Co6NiRuSi16 (Fm-3m)

Co6NiRuSi16 was derived from CoSi2 (Fm-3m) by replacing 25% of the Co by Ni in an ordered pattern, then replacing 50% of the Ni by Ru in an ordered pattern.

Method
We optimised the atoms and lattice with plane-wave PBEsol in GPAW, keeping the symmetry. For comparison we relaxed it with the machine-learned potential MACE-MPA-0.

Computing times, on virtual CPUs of a shared server
Method | k-points | One run
PBEsol (GPAW) | 5×5×5 | 2.8 min on 8 CPUs
MACE-MPA-0 | n/a | under 1 s on 1 CPU
One run is the wall time to compute the 24-atom cell from scratch, at fixed geometry with those k-points, plus any analysis of its bands, orbitals and charges, which differs between methods.

The density of states is a broadened average over interpolated bands, and can be 20% or more from the value at the Fermi level itself. The properties listed below are for a state with no moment on Co or Ni.

Properties
Formation energy (eV/atom): PBEsol gives −0.525, MACE-MPA-0 gives −0.445
Volume per atom (Å³): PBEsol gives 12.91, MACE-MPA-0 gives 13.25
Bulk modulus (GPa): MACE-MPA-0 gives 180
Density of states within 0.4 eV of E_F (states/eV per atom): PBEsol gives 0.33

It has no band gap in PBEsol, and the states at the Fermi level are mainly Co d and Si p.

Stability
At 0 K, MACE-MPA-0 finds no imaginary vibration at the zone centre.

Structure
{"space_group": "Fm-3m (No. 225)", "abc_angstrom": [10.742, 10.742, 10.742], "angles": [90, 90, 90], "sites": [["Si", "32f", 0.1259, 0.1259, 0.3741], ["Si", "32f", 0.1293, 0.1293, 0.1293], ["Ru", "4a", 0, 0, 0], ["Ni", "4b", 0, 0, 0.5], ["Co", "24d", 0, 0.25, 0.25]]}